Relaxed structures: Sc6InN7

In Sc6InN7, every In atom was replaced by Al, Ga or Y. Each began in the structure of Sc6InN7, and the atoms and the lattice relaxed within its symmetry.

Sc6GaN7 (Immm), relaxed in PBE (VASP):
{"group": "Immm", "cell": {"a": 3.175, "b": 4.513, "c": 22.118}, "sites": [["Ga", "2a", 0, 0, 0], ["N", "2d", 0, 0.5, 0], ["N", "4j", 0, 0.5, 0.142], ["N", "4j", 0, 0.5, 0.2865], ["N", "4j", 0, 0.5, 0.4312], ["Sc", "4i", 0, 0, 0.1412], ["Sc", "4i", 0, 0, 0.2861], ["Sc", "4i", 0, 0, 0.4305]]}

Sc6GaN7 (Immm), held on the lattice of Sc6InN7, relaxed in PBE (VASP):
{"group": "Immm", "cell": {"a": 3.22, "b": 4.547, "c": 22.479}, "sites": [["Ga", "2a", 0, 0, 0], ["N", "2d", 0, 0.5, 0], ["N", "4j", 0, 0.5, 0.142], ["N", "4j", 0, 0.5, 0.2865], ["N", "4j", 0, 0.5, 0.4309], ["Sc", "4i", 0, 0, 0.1414], ["Sc", "4i", 0, 0, 0.2862], ["Sc", "4i", 0, 0, 0.4305]]}
